BaAgAl (P4/nmm)

BaAgAl was built from BaAgSn (P4/nmm) by replacing Sn by Al.

Method
We optimised the atoms and lattice with plane-wave r2SCAN, keeping the symmetry. For comparison we relaxed it with PBEsol.

Computing times, on virtual CPUs of a shared AMD EPYC server
Method | k-points | One run
r2SCAN | 7×7×5 | 42 s on 1 CPU
PBEsol | 7×7×5 | 16 s on 1 CPU
r2SCAN+SOC | 7×7×5 | 77 s on 1 CPU
HSE06 | 6×6×4 | 91 s on 2 CPUs
HSEsol | 6×6×4 | 83 s on 2 CPUs
One run is the wall time to compute the 6-atom cell from scratch, at fixed geometry with those k-points, plus any analysis of its bands, orbitals and charges, which differs between methods.

The plasma energy is the unscreened one, from the bands' slopes on the Fermi surface, which was sampled on a fine grid of its own, and not on the k-mesh. It is not the plasmon's energy, which is shifted by transitions between bands. Among metals that have been measured, Drude fits to optical data mostly come within 10% of such values for simple and noble metals. They are up to about 40% lower for transition metals and their compounds, and lower still for strongly correlated ones. The mean over directions is a root mean square, and can be far from the value in any one direction: here the values in the basal plane and along c differ by a factor of up to 2.5. The resistivity is only the part that phonons cause in a perfect, ordered crystal, by the Boltzmann equation with harmonic phonons and no thermal expansion. In tests, half of 74 compounds measured 1.1 to 2 times r2SCAN's value, or 1.2 to 2.1 times PBEsol's, in part from their defects. A quarter measured more, carbides often several times as much, and a few about a third less than was computed. With a mean free path under about 3 nm a real metal's resistivity begins to saturate. That is left out, and may be why PBEsol puts titanium's and vanadium's about 25% high. The mean over directions is the inverse of the mean conductivity, and is near a polycrystal's value.

Structure
The crystal is tetragonal (P4/nmm). Its primitive cell in POSCAR format:
BaAgAl
1.0
4.7522 0 0
0 4.7522 0
0 0 7.9108
Ag Al Ba
2 2 2
Direct
0 0 0
0.5 0.5 0
0.5 0 0.8394
0 0.5 0.1606
0.5 0 0.324
0 0.5 0.676

Stability
At 0 K, r2SCAN finds an imaginary vibration in a supercell of 108 atoms, which may only come from too few k-points, though PBEsol finds no imaginary vibration in a supercell of 108 atoms.

Properties
Property | Method and value
Formation energy (eV/atom) | r2SCAN gives −0.205, PBEsol gives −0.210
Volume per atom (Å³) | r2SCAN gives 29.78, PBEsol gives 28.08
Resistivity from phonons at 300 K (mean over directions), in μΩ cm | PBEsol gives 95.6
Drude plasma energy (mean over directions), in eV | r2SCAN gives 3.51, PBEsol gives 3.59

It has no band gap in r2SCAN. It has none in HSE06 or HSEsol either.